Crystal record: Ru4RhAl5 (P4/mmm)

The starting structure is that of RuAl (Pm-3m), with 1/5 of the Ru replaced by Rh in one ordered arrangement.

How was it computed?
The geometry is from PBEsol (Quantum ESPRESSO, 45 Ry cutoff) under symmetry constraints. Values from the machine-learned potential PET-OMat-S follow a separate relaxation.

Computing times, on virtual CPUs of a shared server
Method | k-points | One run
PBEsol (Quantum ESPRESSO) | 11×11×2 | 2.2 min on 8 CPUs
r2SCAN (Quantum ESPRESSO) | 11×11×2 | 9.6 min on 8 CPUs
PET-OMat-S | n/a | under 1 s on 1 CPU
One run is the wall time to compute the 10-atom cell from scratch, at fixed geometry with those k-points, plus any analysis of its bands, orbitals and charges, which differs between methods.

The density of states is a broadened average over interpolated bands, and can be 20% or more from the value at the Fermi level itself.

Where are the atoms?
The crystal is tetragonal, P4/mmm (No. 123), with a = 2.975 Å, c = 14.868 Å. Its sites are Al 1a (0, 0, 0), 2g (0, 0, 0.2000), 2g (0, 0, 0.3978); Ru 2h (1/2, 1/2, 0.0998), 2h (1/2, 1/2, 0.2999); Rh 1d (1/2, 1/2, 1/2).

What does the calculation predict?
Method | Formation energy (eV/atom) | Volume per atom (Å³) | Bulk modulus (GPa) | Density of states at E_F (states/eV per atom)
PBEsol | −0.727 | 13.16 | n/a | 0.66
PET-OMat-S | −0.730 | 13.55 | 193 | n/a

It has no band gap in PBEsol, and the states at the Fermi level are mainly Ru d.

What is known of its stability?
At 0 K, PET-OMat-S finds no imaginary vibration in a supercell of 40 atoms.